Relaxed structures: NbW2Mo3

Films of NbW2Mo3 with (010) faces were cut to different thicknesses. Each has the bulk's composition, and bare surfaces. Indices refer to the conventional cell of the ordered crystal (Cmm2). The in-plane lattice was held at the bulk's, and all atoms relaxed.

The (010) surface of NbW2Mo3 (Cmm2), 4.5 Å film, relaxed in PBE (VASP):
12
Lattice="3.1868 0 0 0 13.5511 0 0 0 15.2583" pbc="T T F"
Nb 1.593 9.016 6.418
Mo 0 6.858 6.621
W 0 11.24 6.611
W 1.593 13.506 6.625
Mo 0 2.245 6.66
Mo 1.593 4.564 6.668
Mo 1.593 2.245 8.598
Mo 0 4.564 8.591
Mo 1.593 6.858 8.637
W 1.593 11.24 8.647
W 0 13.506 8.634
Nb 0 9.016 8.84

The (010) surface of NbW2Mo3 (Cmm2), 6.8 Å film, relaxed in PBE (VASP):
18
Lattice="3.1868 0 0 0 13.5511 0 0 0 17.5167" pbc="T T F"
Nb 1.593 9.025 6.412
W 1.593 0.018 6.591
Mo 0 2.26 6.61
Mo 1.593 4.515 6.622
Mo 0 6.72 6.579
W 0 11.343 6.565
Mo 1.593 2.262 8.758
Mo 0 4.531 8.758
Mo 1.593 6.771 8.758
Nb 0 9.02 8.758
W 1.593 11.291 8.758
W 0 13.549 8.758
W 1.593 0.018 10.926
Mo 0 2.26 10.906
Mo 1.593 4.515 10.895
Mo 0 6.72 10.937
W 0 11.343 10.952
Nb 1.593 9.025 11.105

The (010) surface of NbW2Mo3 (Cmm2), 9.0 Å film, relaxed in PBE (VASP):
24
Lattice="3.1868 0 0 0 13.5511 0 0 0 19.775" pbc="T T F"
Nb 1.593 9.03 6.441
W 1.593 0.019 6.585
Mo 0 2.252 6.611
Mo 1.593 4.499 6.63
Mo 0 6.724 6.608
W 0 11.352 6.576
Mo 1.593 6.741 8.748
Nb 0 9.027 8.734
W 1.593 11.327 8.746
W 0 0.018 8.762
Mo 1.593 2.262 8.759
Mo 0 4.507 8.759
W 1.593 0.018 11.013
Mo 0 2.262 11.016
Mo 1.593 4.507 11.016
Mo 0 6.741 11.027
Nb 1.593 9.027 11.041
W 0 11.327 11.029
Mo 0 4.499 13.145
W 0 0.019 13.19
Mo 1.593 2.252 13.164
Mo 1.593 6.724 13.167
W 1.593 11.352 13.199
Nb 0 9.03 13.334
